Relaxed structures: Pt4NiAg

Films of Pt4NiAg with (101) faces were cut to different thicknesses. Each has the bulk's composition, and bare surfaces. The in-plane lattice was held at the bulk's, and all atoms relaxed.

Pt4NiAg (P4/mmm), spin-polarized, relaxed in r2SCAN:
{"group": "P4/mmm", "cell": {"a": 2.754, "c": 11.748}, "sites": [["Ag", "1d", 0.5, 0.5, 0.5], ["Ni", "1a", 0, 0, 0], ["Pt", "2g", 0, 0, 0.3191], ["Pt", "2h", 0.5, 0.5, 0.1464]]}

The (101) surface of Pt4NiAg (P4/mmm), 8.0 Å film, spin-polarized, relaxed in r2SCAN:
18
Lattice="12.0634 0 0 0 2.7541 0 0 0 20.2118" pbc="T T F"
Pt 1.301 1.377 6.637
Pt 7.678 0 6.732
Ag 5.286 1.377 7.264
Ni 11.383 0 7.472
Pt 3.042 0 8.253
Pt 9.439 1.377 8.322
Pt 0.748 1.377 9.223
Pt 7.087 0 9.26
Ni 10.791 0 10.106
Ag 4.76 1.377 10.106
Pt 2.432 0 10.952
Pt 8.771 1.377 10.988
Pt 0.08 1.377 11.89
Pt 6.478 0 11.959
Ni 10.2 0 12.739
Ag 4.234 1.377 12.947
Pt 1.842 0 13.48
Pt 8.219 1.377 13.575

The (101) surface of Pt4NiAg (P4/mmm), 8.0 Å film, spin-polarized, relaxed in PBEsol:
18
Lattice="11.9266 0 0 0 2.7385 0 0 0 20.2118" pbc="T T F"
Pt 7.602 0 6.725
Pt 1.322 1.369 6.671
Ag 5.24 1.369 7.29
Ni 11.298 0 7.566
Pt 3.014 0 8.267
Pt 9.332 1.369 8.29
Pt 7.012 0 9.252
Pt 0.748 1.369 9.266
Ni 10.669 0 10.106
Ag 4.706 1.369 10.106
Pt 8.664 1.369 10.946
Pt 2.399 0 10.96
Pt 6.397 0 11.945
Pt 0.08 1.369 11.922
Ni 10.04 0 12.646
Ag 4.171 1.369 12.922
Pt 1.81 0 13.487
Pt 8.09 1.369 13.541

The (101) surface of Pt4NiAg (P4/mmm), 10.7 Å film, spin-polarized, relaxed in r2SCAN:
24
Lattice="12.0634 0 0 0 2.7541 0 0 0 22.8771" pbc="T T F"
Pt 1.263 1.377 6.628
Pt 7.657 0 6.741
Ag 5.268 1.377 7.23
Ni 11.349 0 7.466
Pt 3.014 0 8.202
Pt 9.409 1.377 8.325
Pt 0.745 1.377 9.22
Pt 7.089 0 9.281
Ag 4.721 1.377 10.041
Ni 10.751 0 10.088
Pt 2.409 0 10.997
Pt 8.792 1.377 11.072
Pt 0.092 1.377 11.805
Pt 6.475 0 11.881
Ni 10.196 0 12.789
Ag 4.162 1.377 12.836
Pt 1.795 0 13.596
Pt 8.138 1.377 13.657
Pt 11.538 1.377 14.552
Pt 5.869 0 14.675
Ni 9.598 0 15.411
Ag 3.616 1.377 15.647
Pt 1.226 0 16.136
Pt 7.621 1.377 16.249

The (101) surface of Pt4NiAg (P4/mmm), 10.7 Å film, spin-polarized, relaxed in PBEsol:
24
Lattice="11.9266 0 0 0 2.7385 0 0 0 22.8771" pbc="T T F"
Pt 7.595 0 6.75
Pt 1.275 1.369 6.672
Ag 5.234 1.369 7.27
Ni 11.261 0 7.563
Pt 3 0 8.225
Pt 9.308 1.369 8.331
Pt 7.016 0 9.28
Pt 0.752 1.369 9.26
Ni 10.64 0 10.104
Ag 4.677 1.369 10.052
Pt 2.389 0 11.001
Pt 8.688 1.369 11.046
Pt 0.095 1.369 11.831
Pt 6.394 0 11.877
Ni 10.069 0 12.773
Ag 4.106 1.369 12.826
Pt 1.766 0 13.597
Pt 8.031 1.369 13.618
Pt 11.402 1.369 14.546
Pt 5.783 0 14.652
Ni 9.448 0 15.314
Ag 3.549 1.369 15.608
Pt 1.188 0 16.128
Pt 7.508 1.369 16.205
